Relaxed structures: LaGd2SnO

In LaGd2SnO, every Gd atom was replaced by Sr, Ce or Nd. Each began in the structure of LaGd2SnO, and the atoms and the lattice relaxed within its symmetry.

LaGd2SnO (P4/mmm), spin-polarized, not the ground state, relaxed in PBEsol (VASP):
{"group": "P4/mmm", "cell": {"a": 4.789, "c": 4.979}, "sites": [["Gd", "2e", 0, 0.5, 0.5], ["La", "1c", 0.5, 0.5, 0], ["O", "1d", 0.5, 0.5, 0.5], ["Sn", "1a", 0, 0, 0]]}

LaGd2SnO (P4/mmm), spin-polarized, not the ground state, relaxed in PBEsol+U (our DFT code):
{"group": "P4/mmm", "cell": {"a": 4.803, "c": 4.992}, "sites": [["Gd", "2e", 0, 0.5, 0.5], ["La", "1c", 0.5, 0.5, 0], ["O", "1d", 0.5, 0.5, 0.5], ["Sn", "1a", 0, 0, 0]]}

LaGd2SnO (P4/mmm), spin-polarized, not the ground state, relaxed in r2SCAN (our DFT code):
{"group": "P4/mmm", "cell": {"a": 4.838, "c": 5.116}, "sites": [["Gd", "2e", 0, 0.5, 0.5], ["La", "1c", 0.5, 0.5, 0], ["O", "1d", 0.5, 0.5, 0.5], ["Sn", "1a", 0, 0, 0]]}

LaGd2SnO (P4/mmm), spin-polarized, not the ground state, relaxed in HSE06 (our DFT code):
{"group": "P4/mmm", "cell": {"a": 4.833, "c": 5.127}, "sites": [["Gd", "2e", 0, 0.5, 0.5], ["La", "1c", 0.5, 0.5, 0], ["O", "1d", 0.5, 0.5, 0.5], ["Sn", "1a", 0, 0, 0]]}

Sr2LaSnO (P4/mmm), relaxed in PBEsol+U (our DFT code):
{"group": "P4/mmm", "cell": {"a": 5.055, "c": 5.019}, "sites": [["La", "1c", 0.5, 0.5, 0], ["O", "1d", 0.5, 0.5, 0.5], ["Sn", "1a", 0, 0, 0], ["Sr", "2e", 0, 0.5, 0.5]]}

Sr2LaSnO (P4/mmm), relaxed in r2SCAN (our DFT code):
{"group": "P4/mmm", "cell": {"a": 5.114, "c": 5.089}, "sites": [["La", "1c", 0.5, 0.5, 0], ["O", "1d", 0.5, 0.5, 0.5], ["Sn", "1a", 0, 0, 0], ["Sr", "2e", 0, 0.5, 0.5]]}

Sr2LaSnO (P4/mmm), relaxed in HSE06 (our DFT code):
{"group": "P4/mmm", "cell": {"a": 5.105, "c": 5.089}, "sites": [["La", "1c", 0.5, 0.5, 0], ["O", "1d", 0.5, 0.5, 0.5], ["Sn", "1a", 0, 0, 0], ["Sr", "2e", 0, 0.5, 0.5]]}

LaCe2SnO (P4/mmm), spin-polarized, relaxed in PBEsol+U (our DFT code):
{"group": "P4/mmm", "cell": {"a": 4.816, "c": 4.989}, "sites": [["Ce", "2e", 0, 0.5, 0.5], ["La", "1c", 0.5, 0.5, 0], ["O", "1d", 0.5, 0.5, 0.5], ["Sn", "1a", 0, 0, 0]]}

LaCe2SnO (P4/mmm), spin-polarized, relaxed in r2SCAN (our DFT code) (doubtful):
{"group": "P4/mmm", "cell": {"a": 4.944, "c": 5.079}, "sites": [["Ce", "2e", 0, 0.5, 0.5], ["La", "1c", 0.5, 0.5, 0], ["O", "1d", 0.5, 0.5, 0.5], ["Sn", "1a", 0, 0, 0]]}

LaCe2SnO (P4/mmm), spin-polarized, relaxed in HSE06 (our DFT code) (doubtful):
{"group": "P4/mmm", "cell": {"a": 4.983, "c": 5.048}, "sites": [["Ce", "2e", 0, 0.5, 0.5], ["La", "1c", 0.5, 0.5, 0], ["O", "1d", 0.5, 0.5, 0.5], ["Sn", "1a", 0, 0, 0]]}
